Crystal record: Co2Au5Si (Pbam)

This crystal was derived from Fe2Rh5Si (Pbam) by replacing Rh by Au, then replacing Fe by Co.

Method
The geometry is from r2SCAN (our DFT code, 500 eV cutoff) under symmetry constraints. Single-point runs followed with the hybrid HSE06 (our DFT code). Values from PBEsol (Quantum ESPRESSO) follow a separate relaxation.

Computing times, on virtual CPUs of a shared AMD EPYC server
Method | k-points | One run
r2SCAN (our DFT code) | 6×3×8 | 2.8 min on 2 CPUs
r2SCAN (VASP) | 6×3×8 | not given
PBEsol (Quantum ESPRESSO) | 6×3×8 | not given
MS0 (VASP) | 6×3×8 | not given
r2SCAN (our DFT code, second run) | 6×3×8 | 1.8 min on 2 CPUs
HISS (our DFT code) | 6×3×8 | 2.4 min on 16 CPUs
HSE06 (our DFT code) | 6×3×8 | 2.6 min on 16 CPUs
PBEsol+DMFT (w2dynamics) | 10×8×4 | not given
One run is the wall time to compute the 16-atom cell from scratch, at fixed geometry with those k-points, plus any analysis of its bands, orbitals and charges, which differs between methods. DMFT's k-points and times are for primitive cells, which can have fewer atoms, and one run covers its bands and all the iterations of its loop.

An atom moved by 1.2 Å as the cell relaxed, so its bonds may not be those that it was built with. The cell's proportions changed by 26% as it relaxed. r2SCAN tends to overstate a metal's moments. HSE06 tends to make a metal's bands too wide and its moments too large, so a GGA is often nearer to measurement. The density of states is a broadened average over interpolated bands, and can be 20% or more from the value at the Fermi level itself. Bulk Co2Au5Si was computed with parallel spins. At its relaxed geometry under PBEsol, one antiparallel start ends about 45 meV per magnetic atom higher, and no other order was tried. That test may not hold for r2SCAN, which finds much larger moments.

Structure
{"space_group": "Pbam (No. 55)", "abc_angstrom": [5.034, 12.687, 3.98], "angles": [90, 90, 90], "sites": [["Si", "2d", 0, 0.5, 0.5], ["Co", "4g", 0.3109, 0.0634, 0], ["Au", "2b", 0, 0, 0.5], ["Au", "4g", 0.3131, 0.3489, 0], ["Au", "4h", 0.3688, 0.198, 0.5]]}

Stability
At 0 K, the machine-learned potential PET-OMat-S finds no imaginary vibration in a supercell of 64 atoms. In r2SCAN it is unstable against its elements.

Properties
Property | Method and value
Formation energy (eV/atom) | r2SCAN gives 0.125, PBEsol gives 0.082
Spin moment per atom (μB) | r2SCAN gives 0.37, HSE06 gives 0.44, PBEsol gives 0.23
Volume per atom (Å³) | r2SCAN gives 15.89, PBEsol gives 15.33
Density of states within 0.4 eV of E_F (states/eV per atom) | r2SCAN gives 0.48, HSE06 gives 0.31, PBEsol gives 0.70

It has no band gap in r2SCAN. It has none in HISS or HSE06 either. Dynamical mean-field theory (PBEsol+DMFT in w2dynamics; U = 7.3 eV and J = 0.88 eV on Co d) describes the paramagnet at 600 K. Such results depend on U and J. The paramagnet is a Fermi liquid. It has a mass enhancement of 2.3 and no large unscreened d moment.